Relaxed structures: Pb2Ti4O9F2

One point defect at a time was put into Pb2Ti4O9F2: O vacancy (site 3 of 5); Ti vacancy (next to 1 F and 5 O); Pb vacancy. The perfect cell has 34 atoms. Its lattice was held, and the atoms relaxed.

Pb2Ti4O9F2 (C2/m), relaxed in r2SCAN:
{"group": "C2/m", "cell": {"a": 14.772, "b": 3.819, "c": 10.272, "beta": 133.1}, "sites": [["F", "4i", 0.2147, 0, 0.064], ["O", "2a", 0, 0, 0], ["O", "4i", 0.0617, 0, 0.6632], ["O", "4i", 0.1202, 0, 0.3527], ["O", "4i", 0.1483, 0.5, 0.5706], ["O", "4i", 0.1979, 0.5, 0.242], ["Pb", "4i", 0.0834, 0.5, 0.8395], ["Ti", "4i", 0.1214, 0, 0.5469], ["Ti", "4i", 0.16, 0, 0.2255]]}

Pb2Ti4O9F2 (C2/m), relaxed in r2SCAN+rVV10:
{"group": "C2/m", "cell": {"a": 14.704, "b": 3.815, "c": 10.197, "beta": 133.04}, "sites": [["F", "4i", 0.2153, 0, 0.0639], ["O", "2a", 0, 0, 0], ["O", "4i", 0.0617, 0, 0.6647], ["O", "4i", 0.1221, 0, 0.3545], ["O", "4i", 0.1472, 0.5, 0.5702], ["O", "4i", 0.1977, 0.5, 0.2398], ["Pb", "4i", 0.0824, 0.5, 0.841], ["Ti", "4i", 0.121, 0, 0.5467], ["Ti", "4i", 0.1612, 0, 0.2254]]}

A neutral O vacancy (site 3 of 5) in Pb2Ti4O9F2 (C2/m), 34-atom cell, relaxed in r2SCAN:
33
Lattice="0 -7.6381 0 7.3858 -1.9095 0.0443 0.3232 1.9095 7.5027" pbc="T T T"
O 7.323 -5.861 0.061
O 7.36 -9.504 0.17
F 2.829 -7.621 0.457
F 2.632 -3.812 0.594
Pb 5.42 -7.428 1.11
Pb 4.953 -3.804 1.179
Ti 1.304 -0.001 1.526
Ti 0.818 -3.825 1.744
O 1.027 -1.873 1.822
O 1.007 -5.786 1.895
O 4.071 -5.726 2.491
O 4.183 -1.943 2.632
O 6.637 -5.748 2.675
Ti 2.389 -5.733 3.348
O 2.112 -3.829 3.343
Ti 2.347 -1.914 3.301
O 2.145 -0.003 3.351
Ti 5.335 -5.745 4.112
O 5.607 -3.772 4.247
O 5.61 -7.7 4.256
Ti 5.136 -1.909 4.309
O 1.054 -1.899 4.872
O 1.053 -5.745 4.98
O 3.64 -5.736 4.967
O 3.562 -1.91 5.118
O 6.477 -5.736 5.711
Ti 6.935 -3.816 5.844
O 6.496 -1.919 5.792
Ti 6.923 -7.652 5.943
Pb 2.495 -3.83 6.1
Pb 2.612 0.039 6.142
F 4.985 0.001 7.02
F 4.977 -3.834 7.05

A neutral O vacancy (site 3 of 5) in Pb2Ti4O9F2 (C2/m), 34-atom cell, relaxed in PBEsol:
33
Lattice="0 -7.6059 0 7.3662 -1.9015 0.0372 0.3152 1.9015 7.4826" pbc="T T T"
O 7.301 -5.852 0.054
O 7.321 -9.442 0.185
F 2.821 -7.572 0.445
F 2.612 -3.816 0.587
Pb 5.502 -7.435 1.033
Pb 4.944 -3.824 1.168
Ti 1.319 0.007 1.521
Ti 0.823 -3.805 1.751
O 1.042 -1.86 1.788
O 0.984 -5.762 1.898
O 4.05 -5.686 2.495
O 4.171 -1.939 2.621
O 6.616 -5.703 2.66
Ti 2.377 -5.705 3.343
Ti 2.348 -1.904 3.284
O 2.125 -0.004 3.349
O 2.094 -3.807 3.353
Ti 5.304 -5.73 4.086
O 5.605 -7.665 4.239
O 5.588 -3.757 4.233
Ti 5.117 -1.902 4.29
O 1.049 -1.89 4.855
O 1.049 -5.72 4.982
O 3.62 -5.724 4.955
O 3.542 -1.892 5.095
O 6.444 -5.713 5.707
Ti 6.905 -3.799 5.816
O 6.477 -1.91 5.778
Ti 6.888 -7.62 5.925
Pb 2.449 -3.804 6.072
Pb 2.579 0.041 6.125
F 4.963 -3.811 7.028
F 4.967 0.003 7.006

A neutral O vacancy (site 3 of 5) in Pb2Ti4O9F2 (C2/m), 34-atom cell, relaxed in r2SCAN+rVV10:
33
Lattice="0 -7.63 0 7.3516 -1.9075 0.0569 0.3348 1.9075 7.4554" pbc="T T T"
O 7.299 -5.844 0.067
O 7.302 -1.861 0.199
F 2.829 -7.61 0.456
F 2.636 -3.818 0.587
Pb 5.4 -7.457 1.115
Pb 4.968 -3.82 1.175
Ti 1.308 0.001 1.525
Ti 0.832 -3.819 1.734
O 1.034 -1.871 1.788
O 1.004 -5.777 1.878
O 4.059 -5.729 2.479
O 4.182 -1.925 2.602
O 6.621 -5.731 2.676
Ti 2.378 -5.724 3.338
O 2.13 -3.822 3.329
Ti 2.346 -1.91 3.276
O 2.138 -0.002 3.346
Ti 5.31 -5.74 4.095
O 5.595 -7.689 4.228
O 5.58 -3.766 4.217
Ti 5.123 -1.905 4.283
O 1.049 -1.904 4.826
O 1.051 -5.73 4.95
O 3.626 -5.733 4.958
O 3.551 -1.903 5.093
O 6.442 -5.729 5.704
Ti 6.902 -3.813 5.82
O 6.471 -1.916 5.773
Ti 6.887 -7.64 5.923
Pb 2.491 -3.819 6.08
Pb 2.587 0.029 6.122
F 4.963 -3.827 7.009
F 4.959 -0.002 6.985

A neutral Ti vacancy (next to 1 F and 5 O) in Pb2Ti4O9F2 (C2/m), 34-atom cell, spin-polarized, relaxed in r2SCAN:
33
Lattice="0 -7.6381 0 7.3858 -1.9095 0.0443 0.3232 1.9095 7.5027" pbc="T T T"
F 5.344 -1.542 0.039
F 3.276 -7.65 0.518
F 3.159 -3.813 0.458
Pb 5.284 -3.687 1.414
O 1.516 -5.711 1.503
Pb 5.122 -7.549 1.643
Ti 0.905 -3.906 1.599
O 1.271 -2.041 1.588
O 6.623 -6.081 2.287
O 4.142 -5.84 2.647
O 4.093 -1.897 2.596
O 6.222 -1.472 2.69
O 2.017 -3.869 3.162
Ti 2.153 -5.9 3.259
Ti 2.133 -1.862 3.272
O 2.382 -0.051 3.352
O 0.586 -5.937 4.271
O 5.376 -3.794 4.349
Ti 4.949 -5.695 4.383
Ti 4.955 -1.9 4.417
O 0.698 -1.749 4.452
O 5.132 -7.603 4.65
O 3.309 -5.55 5.105
O 3.294 -2.116 5.061
O 6.546 -5.707 5.536
Ti 6.934 -7.614 5.732
Ti 6.925 -3.818 5.793
O 6.326 -1.91 5.892
Pb 2.461 -3.884 6.731
Pb 2.474 0.138 6.759
O 0.94 -5.59 6.869
O 0.848 -2.044 7.131
F 5.499 -4.113 7.401

A neutral Ti vacancy (next to 1 F and 5 O) in Pb2Ti4O9F2 (C2/m), 34-atom cell, spin-polarized, relaxed in PBEsol (doubtful):
33
Lattice="0 -7.6059 0 7.3662 -1.9015 0.0372 0.3152 1.9015 7.4826" pbc="T T T"
F 5.371 -1.558 0.048
F 3.157 -3.794 0.448
F 3.281 -7.621 0.487
Pb 5.286 -3.688 1.444
O 1.513 -5.688 1.488
Pb 5.116 -7.533 1.648
Ti 0.911 -3.881 1.581
O 1.27 -2.027 1.576
O 6.61 -6.036 2.267
O 4.128 -5.806 2.638
O 4.068 -1.899 2.57
O 6.177 -1.482 2.741
Ti 2.134 -5.868 3.243
O 2.011 -3.854 3.156
Ti 2.116 -1.856 3.275
O 2.378 -0.05 3.346
O 0.556 -5.918 4.235
O 5.34 -3.779 4.339
Ti 4.919 -5.675 4.374
Ti 4.951 -1.885 4.401
O 0.672 -1.738 4.428
O 5.091 -7.566 4.651
O 3.262 -2.099 5.031
O 3.273 -5.53 5.088
O 6.518 -5.683 5.523
Ti 6.911 -7.581 5.72
Ti 6.894 -3.803 5.781
O 6.299 -1.9 5.868
Pb 2.487 -3.858 6.701
Pb 2.465 0.12 6.718
O 0.951 -5.573 6.821
O 0.85 -2.021 7.099
F 5.485 -4.071 7.374

A neutral Ti vacancy (next to 1 F and 5 O) in Pb2Ti4O9F2 (C2/m), 34-atom cell, spin-polarized, relaxed in r2SCAN+rVV10:
33
Lattice="0 -7.63 0 7.3516 -1.9075 0.0569 0.3348 1.9075 7.4554" pbc="T T T"
F 3.239 -7.648 0.518
F 3.144 -3.806 0.457
Pb 5.278 -3.692 1.385
O 1.49 -5.701 1.5
Ti 0.881 -3.9 1.613
O 1.254 -2.037 1.582
Pb 5.079 -7.556 1.659
O 6.573 -6.072 2.349
O 4.113 -5.811 2.603
O 4.088 -1.894 2.567
O 6.229 -1.483 2.663
O 2.005 -3.859 3.163
Ti 2.154 -5.89 3.25
Ti 2.133 -1.854 3.25
O 2.411 -0.047 3.326
O 0.593 -5.962 4.259
Ti 4.967 -5.684 4.325
O 5.371 -3.787 4.312
Ti 4.952 -1.899 4.394
O 0.71 -1.704 4.436
O 5.123 -7.594 4.6
O 3.293 -2.115 5.04
O 3.323 -5.544 5.068
O 6.545 -5.699 5.502
Ti 6.906 -7.604 5.73
Ti 6.902 -3.811 5.783
O 6.283 -1.906 5.894
Pb 2.477 -3.895 6.699
Pb 2.481 0.119 6.695
O 0.943 -5.591 6.848
O 0.841 -2.032 7.105
F 5.472 -4.122 7.365
F 5.625 0.369 7.479

A neutral Pb vacancy in Pb2Ti4O9F2 (C2/m), 34-atom cell, relaxed in r2SCAN:
33
Lattice="0 -7.6381 0 7.3858 -1.9095 0.0443 0.3232 1.9095 7.5027" pbc="T T T"
F 2.537 -7.456 0.441
F 2.784 -3.974 0.585
Pb 4.952 -3.817 1.507
Ti 0.74 -0.015 1.618
Ti 0.7 -3.782 1.661
O 1.319 -1.911 1.698
O 0.938 -5.726 1.949
O 6.473 -5.277 2.476
O 6.524 -2.35 2.523
O 3.995 -5.415 2.623
O 4.044 -2.233 2.57
O 1.956 -3.813 3.235
O 2.072 0.01 3.159
Ti 2.278 -5.72 3.42
Ti 2.329 -1.898 3.408
O 5.718 -7.623 4.145
Ti 5.284 -5.762 4.112
Ti 5.347 -1.863 4.068
O 5.341 -3.821 4.601
O 1.004 -1.956 4.783
O 3.638 -1.662 4.878
O 3.646 -5.975 4.958
O 1.146 -5.647 4.951
O 6.64 -1.895 5.511
O 6.469 -5.751 5.702
Ti 6.987 -7.636 5.841
Ti 6.959 -3.824 5.852
Pb 3.121 -3.851 6.274
Pb 2.773 -0.013 6.525
F 5.106 -0.483 7.242
F 5.294 -3.37 7.332
O 0.523 -1.874 7.408
O 0.323 1.812 7.464

A neutral Pb vacancy in Pb2Ti4O9F2 (C2/m), 34-atom cell, relaxed in r2SCAN+rVV10:
33
Lattice="0 -7.63 0 7.3516 -1.9075 0.0569 0.3348 1.9075 7.4554" pbc="T T T"
F 2.543 -7.446 0.45
F 2.774 -3.967 0.585
Pb 4.944 -3.813 1.499
Ti 0.754 -0.012 1.614
Ti 0.72 -3.78 1.651
O 1.333 -1.909 1.678
O 0.94 -5.72 1.932
O 6.46 -5.265 2.477
O 6.509 -2.357 2.526
O 4.038 -2.22 2.544
O 3.988 -5.418 2.597
O 1.971 -3.81 3.224
O 2.069 0.011 3.157
Ti 2.279 -5.716 3.408
Ti 2.328 -1.895 3.392
Ti 5.33 -1.862 4.049
O 5.699 -7.615 4.12
Ti 5.268 -5.755 4.091
O 5.305 -3.818 4.58
O 0.991 -1.969 4.743
O 3.628 -5.971 4.937
O 1.139 -5.625 4.925
O 3.623 -1.657 4.864
O 6.621 -1.896 5.49
O 6.43 -5.746 5.697
Ti 6.943 -7.628 5.827
Ti 6.918 -3.824 5.833
Pb 3.088 -3.842 6.226
Pb 2.739 -0.007 6.497
F 5.101 -0.471 7.189
F 5.282 -3.371 7.294
O 0.544 -1.867 7.357
O 0.342 1.789 7.421
